Crystal record: FeNi2In3 (P4/mmm)

This crystal was built from FeRh2Al3 (P4/mmm) by replacing Al by In, then replacing Rh by Ni.

PBEsol: plane-wave DFT (VASP), gave the structure
PET-OMat-S: machine-learned potential, relaxed for itself
r2SCAN: meta-GGA DFT (GPAW), at the PBEsol geometry
LDA: plane-wave DFT (our DFT code), relaxed for itself

Computing times, on virtual CPUs of a shared AMD EPYC server
Method | k-points | One run
PBEsol (VASP) | 7×7×3 | not given
LDA (our DFT code) | 7×7×3 | 31 s on 1 CPU
r2SCAN (GPAW) | 7×7×3 | not given
HSE06 (our DFT code) | 7×7×3 | 64 s on 12 CPUs
PET-OMat-S | n/a | under 1 s on 1 CPU
PBEsol+DMFT (w2dynamics) | 14×14×4 | not given
One run is the wall time to compute the 12-atom cell from scratch, at fixed geometry with those k-points, plus any analysis of its bands, orbitals and charges, which differs between methods. DMFT's k-points and times are for primitive cells, which can have fewer atoms, and one run covers its bands and all the iterations of its loop.

The density of states is a broadened average over interpolated bands, and can be 20% or more from the value at the Fermi level itself. Bulk FeNi2In3 was computed with one antiparallel order, which can lower its symmetry. At its relaxed geometry under PBEsol, the parallel order ends about 35 meV per magnetic atom higher, and no other order was tried.

The crystal is tetragonal (P4/mmm). Its 12-atom cell in POSCAR format:
FeNi2In3
1.0
-3.12 -3.12 0
-3.12 3.12 0
0 0 -9.2728
In Fe Ni
6 2 4
Direct
0.5 0 0.5
0.5 0 0.8311
0.5 0 0.1689
0 0.5 0.5
0 0.5 0.8311
0 0.5 0.1689
0 0 0
0.5 0.5 0
0 0 0.6644
0 0 0.3356
0.5 0.5 0.6644
0.5 0.5 0.3356

Property | Method and value
Formation energy (eV/atom) | PBEsol gives 0.004, PET-OMat-S gives 0.051, LDA gives −0.007
Volume per atom (Å³) | PBEsol gives 15.04, PET-OMat-S gives 15.80, LDA gives 14.40
Bulk modulus (GPa) | PET-OMat-S gives 88
Density of states within 0.4 eV of E_F (states/eV per atom) | PBEsol gives 0.69, r2SCAN gives 0.54, LDA gives 0.72

It has no band gap in PBEsol, and the states at the Fermi level are mainly Fe d and Ni d. Dynamical mean-field theory (PBEsol+DMFT in w2dynamics; U = 6.6 eV and J = 0.82 eV on Fe d; U = 8.5 eV and J = 0.93 eV on Ni d) describes the paramagnet at 600 K. Such results depend on U and J. The paramagnet is a metal whose quasiparticles are damped, so its mass enhancement is rough. It has a mass enhancement of 2.8 and unscreened d moments of up to 1.6 μB.

At 0 K, PET-OMat-S finds it unstable, with imaginary vibration at the zone centre (down to 29i cm⁻¹).